Relaxed structures: Ta2NbN3

In Ta2NbN3, every N atom was replaced by C or P. Each began in the structure of Ta2NbN3, and the atoms and the lattice relaxed within its symmetry.

Ta2NbN3 (P-62m), relaxed in r2SCAN (VASP):
{"group": "P-62m", "cell": {"a": 5.213, "c": 2.909}, "sites": [["N", "3f", 0, 0.3942, 0], ["Nb", "1a", 0, 0, 0], ["Ta", "2d", "1/3", "2/3", 0.5]]}

Ta2NbC3 (P-62m), relaxed in r2SCAN (VASP):
{"group": "P-62m", "cell": {"a": 5.296, "c": 3.003}, "sites": [["C", "3f", 0, 0.4071, 0], ["Nb", "1a", 0, 0, 0], ["Ta", "2d", "1/3", "2/3", 0.5]]}

Ta2NbP3 (P-62m), unstable to distortion according to a learned potential, relaxed in r2SCAN (VASP):
{"group": "P-62m", "cell": {"a": 6.188, "c": 3.236}, "sites": [["Nb", "1a", 0, 0, 0], ["P", "3f", 0, 0.3864, 0], ["Ta", "2d", "1/3", "2/3", 0.5]]}

Ta2NbP3 (P-62m), unstable to distortion according to a learned potential, relaxed in PBEsol (Quantum ESPRESSO):
{"group": "P-62m", "cell": {"a": 6.134, "c": 3.222}, "sites": [["Nb", "1a", 0, 0, 0], ["P", "3f", 0, 0.3877, 0], ["Ta", "2d", "1/3", "2/3", 0.5]]}

Ta2NbC3 (P-62m), held on the lattice of Ta2NbN3, relaxed in r2SCAN (VASP):
{"group": "P-62m", "cell": {"a": 5.213, "c": 2.909}, "sites": [["C", "3f", 0, 0.4058, 0], ["Nb", "1a", 0, 0, 0], ["Ta", "2d", "1/3", "2/3", 0.5]]}

Ta2NbC3 (P-62m), held on the lattice of Ta2NbN3, relaxed in PBEsol (Quantum ESPRESSO):
{"group": "P-62m", "cell": {"a": 5.181, "c": 2.892}, "sites": [["C", "3f", 0, 0.4064, 0], ["Nb", "1a", 0, 0, 0], ["Ta", "2d", "1/3", "2/3", 0.5]]}
